Relaxed structures: ZrTiC2

In ZrTiC2, one Ti atom in 7 was replaced by Mg, Sc or Hf. All runs used one cell of 28 atoms, in which the atoms and the lattice relaxed.

Mg substituting for Ti in ZrTiC2 (R-3m), 1 in 7, relaxed in PBEsol (GPAW):
{"group": "R-3", "cell": {"a": 8.467, "c": 15.486}, "sites": [["C", "6c", 0, 0, 0.2537], ["C", "18f", 0.0457, 0.8089, 0.4111], ["C", "18f", 0.0501, 0.8006, 0.92], ["Mg", "3a", 0, 0, 0], ["Ti", "18f", 0.0478, 0.8098, 0.6666], ["Zr", "3b", 0, 0, 0.5], ["Zr", "18f", 0.0486, 0.8113, 0.1653]]}

Sc substituting for Ti in ZrTiC2 (R-3m), 1 in 7, relaxed in PBEsol (GPAW):
{"group": "R-3", "cell": {"a": 8.457, "c": 15.553}, "sites": [["C", "6c", 0, 0, 0.255], ["C", "18f", 0.0469, 0.2373, 0.4114], ["C", "18f", 0.0494, 0.2449, 0.9203], ["Sc", "3a", 0, 0, 0], ["Ti", "18f", 0.0469, 0.2371, 0.6667], ["Zr", "3b", 0, 0, 0.5], ["Zr", "18f", 0.0489, 0.2383, 0.1665]]}

Hf substituting for Ti in ZrTiC2 (R-3m), 1 in 7, relaxed in PBEsol (GPAW):
{"group": "R-3", "cell": {"a": 8.457, "c": 15.59}, "sites": [["C", "6c", 0, 0, 0.2554], ["C", "18f", 0.0474, 0.2374, 0.4115], ["C", "18f", 0.0491, 0.2434, 0.9203], ["Hf", "3a", 0, 0, 0], ["Ti", "18f", 0.0462, 0.2361, 0.6666], ["Zr", "3b", 0, 0, 0.5], ["Zr", "18f", 0.0488, 0.2389, 0.1671]]}
